Relaxed structures: BaTiSi3O9

One point defect at a time was put into BaTiSi3O9: Ti-on-Si antisite; Ti interstitial; H interstitial. The perfect cell has 28 atoms. Its lattice was held, and the atoms relaxed.

BaTiSi3O9 (P-6c2), relaxed in r2SCAN (VASP):
{"group": "P-6c2", "cell": {"a": 6.654, "c": 9.808}, "sites": [["Ba", "2a", 0, 0, 0], ["O", "6k", 0.1401, 0.4126, 0.75], ["O", "12l", 0.4207, 0.0969, 0.1131], ["Si", "6k", 0.0442, 0.4477, 0.25], ["Ti", "2e", "2/3", "1/3", 0]]}

BaTiSi3O9 (P-6c2), relaxed in PBEsol (Quantum ESPRESSO):
{"group": "P-6c2", "cell": {"a": 6.641, "c": 9.825}, "sites": [["Ba", "2a", 0, 0, 0], ["O", "6k", 0.1378, 0.4101, 0.75], ["O", "12l", 0.4195, 0.0981, 0.1126], ["Si", "6k", 0.0433, 0.4465, 0.25], ["Ti", "2e", "2/3", "1/3", 0]]}

A neutral Ti-on-Si antisite in BaTiSi3O9 (P-6c2), 28-atom cell, relaxed in r2SCAN (VASP):
28
Lattice="6.6543 0 0 -3.3271 5.7628 0 0 0 9.8084" pbc="T T T"
O 2.676 3.411 0.976
O 2.415 0.61 1.115
O 4.87 1.856 1.102
O 0.334 2.173 2.452
Si -1.256 2.545 2.452
Ti 1.7 3.391 2.452
O -1.469 4.176 2.452
O 1.011 5.076 2.452
Si -0.549 5.551 2.452
O 2.415 0.61 3.789
O 4.87 1.856 3.802
O 2.676 3.411 3.928
Ba 0.004 0.039 4.918
Ti 3.343 1.913 4.95
O 4.199 0.541 6.019
O 1.725 1.85 6.022
O 4.11 3.329 6.028
O -0.424 2.363 7.356
Si 1.206 2.571 7.356
Si -1.662 3.433 7.356
O 1.511 4.178 7.356
O -1.022 4.948 7.356
Si 0.519 5.488 7.356
O 4.199 0.541 8.694
O 1.725 1.85 8.691
O 4.11 3.329 8.684
Ba 0.004 0.039 9.795
Ti 3.343 1.913 9.762

A neutral Ti-on-Si antisite in BaTiSi3O9 (P-6c2), 28-atom cell, relaxed in PBEsol (Quantum ESPRESSO):
28
Lattice="6.6409 0 0 -3.3204 5.7512 0 0 0 9.825" pbc="T T T"
O 2.682 3.405 0.983
O 2.403 0.613 1.111
O 4.863 1.836 1.099
O 0.343 2.167 2.456
Si -1.254 2.535 2.456
Ti 1.705 3.383 2.456
O -1.487 4.17 2.456
O 1.015 5.061 2.456
Si -0.551 5.542 2.456
O 2.403 0.613 3.801
O 4.863 1.836 3.814
O 2.682 3.405 3.929
Ba 0.003 0.037 4.923
Ti 3.335 1.912 4.957
O 4.202 0.55 6.024
O 1.721 1.835 6.026
O 4.087 3.332 6.033
O -0.431 2.347 7.369
Si 1.205 2.562 7.369
Si -1.667 3.429 7.369
O 1.522 4.173 7.369
O -1.029 4.953 7.369
Si 0.521 5.485 7.369
O 4.202 0.55 8.713
O 1.721 1.835 8.712
O 4.087 3.332 8.705
Ba 0.003 0.037 9.814
Ti 3.335 1.912 9.781

A neutral Ti interstitial in BaTiSi3O9 (P-6c2), 28-atom cell, spin-polarized, relaxed in r2SCAN (VASP):
{"group": "P312", "cell": {"a": 6.654, "c": 9.808}, "sites": [["Ba", "1a", 0, 0, 0], ["Ba", "1b", 0, 0, 0.5], ["O", "6l", 0.1359, 0.4117, 0.7742], ["O", "6l", 0.4066, 0.0488, 0.3932], ["O", "6l", 0.4172, 0.1118, 0.1153], ["Si", "6l", 0.0489, 0.4473, 0.2409], ["Ti", "1d", "1/3", "2/3", 0.5], ["Ti", "1e", "2/3", "1/3", 0], ["Ti", "1f", "2/3", "1/3", 0.5]]}

A neutral Ti interstitial in BaTiSi3O9 (P-6c2), 28-atom cell, spin-polarized, relaxed in PBEsol (Quantum ESPRESSO):
{"group": "P312", "cell": {"a": 6.641, "c": 9.825}, "sites": [["Ba", "1a", 0, 0, 0], ["Ba", "1b", 0, 0, 0.5], ["O", "6l", 0.1336, 0.4085, 0.7758], ["O", "6l", 0.4052, 0.0422, 0.3963], ["O", "6l", 0.4164, 0.1144, 0.1162], ["Si", "6l", 0.0487, 0.4474, 0.2413], ["Ti", "1d", "1/3", "2/3", 0.5], ["Ti", "1e", "2/3", "1/3", 0], ["Ti", "1f", "2/3", "1/3", 0.5]]}

A neutral H interstitial in BaTiSi3O9 (P-6c2), 28-atom cell, spin-polarized, relaxed in r2SCAN (VASP):
29
Lattice="6.6543 0 0 -3.3271 5.7628 0 0 0 9.8084" pbc="T T T"
Ti 3.349 1.978 0.024
Ba 0 0.043 0.137
O 4.967 1.942 1.064
O 2.603 3.419 1.125
O 2.507 0.651 1.17
O 0.448 2.429 2.373
Si -1.177 2.657 2.404
Si 1.692 3.482 2.441
O -1.483 4.264 2.43
O 1.065 5.015 2.466
Si -0.479 5.574 2.493
O 4.982 1.913 3.731
O 2.492 3.363 3.816
O 2.473 0.556 3.865
Ba 3.203 5.717 4.675
Ti 3.418 1.958 4.879
O 4.298 0.573 6.045
O 4.043 3.443 6.009
O 1.671 1.69 6.225
H 1.882 0.795 6.6
Si -1.744 3.557 7.349
O 1.495 4.16 7.34
O -1.012 5.062 7.3
O -0.511 2.483 7.39
Si 0.59 5.532 7.368
Si 1.099 2.605 7.507
O 4.204 0.558 8.728
O 4.035 3.45 8.688
O 1.626 1.878 8.81

A neutral H interstitial in BaTiSi3O9 (P-6c2), 28-atom cell, spin-polarized, relaxed in PBEsol (Quantum ESPRESSO):
29
Lattice="6.6409 0 0 -3.3204 5.7512 0 0 0 9.825" pbc="T T T"
Ti 3.344 1.976 0.018
Ba -0.001 0.048 0.141
O 4.968 1.935 1.061
O 2.598 3.422 1.129
O 2.501 0.65 1.168
O 0.448 2.409 2.416
Si -1.184 2.653 2.411
Si 1.695 3.471 2.455
O -1.496 4.265 2.456
O 1.076 5.016 2.505
Si -0.477 5.574 2.505
O 4.943 1.9 3.743
O 2.503 3.346 3.84
O 2.456 0.573 3.882
Ba 3.2 5.709 4.673
Ti 3.414 1.954 4.886
O 4.294 0.592 6.037
O 4.019 3.438 6.007
O 1.674 1.659 6.227
H 1.882 0.742 6.634
O 1.507 4.151 7.315
O -1.017 5.072 7.288
O -0.517 2.471 7.381
Si -1.749 3.554 7.355
Si 0.6 5.527 7.37
Si 1.101 2.591 7.507
O 4.217 0.554 8.738
O 4.019 3.461 8.702
O 1.61 1.872 8.829
